Crystal record: GdFe4C4 (P42/n)

The starting structure is that of EuOs4B4 (P42/n), with Eu replaced by Gd, Os replaced by Fe, and B replaced by C.

VASP relaxed the atoms and the lattice in PBE+U, with PBE PAW potentials (C, Fe_pv, Gd), a 520 eV cutoff, Gaussian smearing of 0.1 eV, U = 6 eV on Gd f and 4×4×8 k-points along the computed cell's own vectors. The spins are collinear and spin–orbit coupling is left out, so no moment has an orbital part. An atom's moment is the part within a sphere round it, so the atoms' moments needn't add up to the cell's. In a test, such moments on V to Ni lay typically 0.2 to 0.4 μB from measured ordered moments. In a test, a search of spin orders like the one below ended with antiparallel spins for three in four known antiferromagnets, and with parallel ones for seven in eight ferromagnets.

Computing times, on virtual CPUs of a shared Intel Xeon server
Method | k-points | Work | Runs | Total CPU time
PBE+U (VASP) | 4×4×8 | 1 cell of 18 atoms, relaxed | 5 | 5.2 h
A total includes any relaxation, mostly from another method's geometry, and further runs for band edges, spin states, other properties or references, whose cells and meshes can differ.

The PBE+U formation energy is against the pure elements, each relaxed by the same method, and has no fitted corrections. In a test on known compounds, such values lay typically 0.05 eV per atom from measured enthalpies, and over 0.18 in one case of ten.

The crystal is tetragonal (P42/n). Its 18-atom cell in fractional coordinates:
a, b, c = 7.012, 7.012, 3.587 Å; α, β, γ = 90°, 90°, 90°
C 0.6696 0.7853 0.1226
C 0.3304 0.2147 0.1226
C 0.2853 0.8304 0.6226
C 0.7147 0.1696 0.6226
C 0.8304 0.7147 0.3774
C 0.1696 0.2853 0.3774
C 0.2147 0.6696 0.8774
C 0.7853 0.3304 0.8774
Fe 0.1561 0.4011 0.8722
Fe 0.8439 0.5989 0.8722
Fe 0.9011 0.3439 0.3722
Fe 0.0989 0.6561 0.3722
Fe 0.3439 0.0989 0.6278
Fe 0.6561 0.9011 0.6278
Fe 0.5989 0.1561 0.1278
Fe 0.4011 0.8439 0.1278
Gd 0 0 0
Gd 0.5 0.5 0.5

Spin moments in μB, in the same order of atoms:
PBE+U: 0.00 0.00 0.00 0.00 0.00 0.00 0.00 0.00 −0.65 −0.65 −0.65 −0.65 −0.65 −0.65 −0.65 −0.65 6.90 6.90

Property | Method and value
Net spin moment of the 18-atom cell | PBE+U gives 9.26 μB
Formation energy | PBE+U gives 0.048 eV/atom
Volume | PBE+U gives 9.80 Å³ per atom

In PBE+U the state given has antiparallel spins that don't cancel, and no gap or one of under 0.1 eV. Its spins started with sizes of 3 μB on Fe and 7 μB on Gd. The crystal was first relaxed from a start with the spin of Gd opposed to those of the 3d metals, and two other patterns of signs were then tried at that geometry. The first state is the one given. The nearest other had parallel spins, with a net moment of 18.57 μB for this cell, and lay 5 meV per atom of Fe or Gd above it. So small a difference leaves the true order open. The relaxation kept the symmetry of the atoms and their starting spins. Any distortions of under 0.02 Å were then averaged out.

As the formation energy is positive, the crystal is unstable against its elements in this method.